Computed properties of Co2IrSn3 (Cmmm)

This crystal was modelled from CoSn (P6/mmm) by replacing 33.3% of the Co by Ir in an ordered pattern.

Method
We optimised the atoms and lattice with plane-wave r2SCAN in our DFT code, keeping the symmetry. For comparison we relaxed it with the hybrid HSE06 (our DFT code), PBEsol (our DFT code) and the machine-learned potential PET-OMat-S.

Computing times, on virtual CPUs of a shared AMD EPYC server
Method | k-points | One run
r2SCAN (our DFT code) | 9×9×9 | 83 s on 1 CPU
r2SCAN (VASP) | 9×9×9 | not given
PBEsol (our DFT code) | 9×9×9 | 54 s on 1 CPU
r2SCAN-L (VASP) | 9×9×9 | not given
LAK (VASP) | 9×9×9 | not given
HSE06 (our DFT code) | 7×7×7 | 51 s on 6 CPUs
PET-OMat-S | n/a | under 1 s on 1 CPU
One run is the wall time to compute the 6-atom cell from scratch, at fixed geometry with those k-points, plus any analysis of its bands, orbitals and charges, which differs between methods.

The properties listed below are for a state with no moment on Co. HSE06 tends to make a metal's bands too wide and its moments too large, so a GGA is often nearer to measurement. The density of states is a broadened average over interpolated bands, and can be 20% or more from the value at the Fermi level itself.

Structure
The crystal is orthorhombic (Cmmm). Its primitive cell in POSCAR format:
Co2IrSn3
1.0
5.3578 0 0
-2.6789 4.6774 0
0 0 4.2457
Ir Co Sn
1 2 3
Direct
0.5 0 0
0.5 0.5 0
0 0.5 0
0 0 0
0.3231 0.6462 0.5
0.6769 0.3538 0.5

Properties
Property | r2SCAN | HSE06 | PBEsol | PET-OMat-S
Formation energy (eV/atom) | −0.045 | −0.023 | −0.177 | −0.126
Volume per atom (Å³) | 17.73 | 17.54 | 17.51 | 18.22
Bulk modulus (GPa) | 153 | 156 | 155 | 132
Density of states within 0.4 eV of E_F (states/eV per atom) | 0.67 | 0.27 | 0.82 | n/a
Shear modulus (GPa) | 81 | 85 | 80 | 65
Debye temperature from elasticity (K) | 355 | 362 | 353 | 320

It has no band gap in r2SCAN, and the states at the Fermi level are mainly Co d. It has none in HSE06 either.

Stability
At 0 K, PBEsol finds it unstable, with imaginary vibration at the zone centre (down to 71i cm⁻¹), though HSE06 finds no imaginary vibration at the zone centre.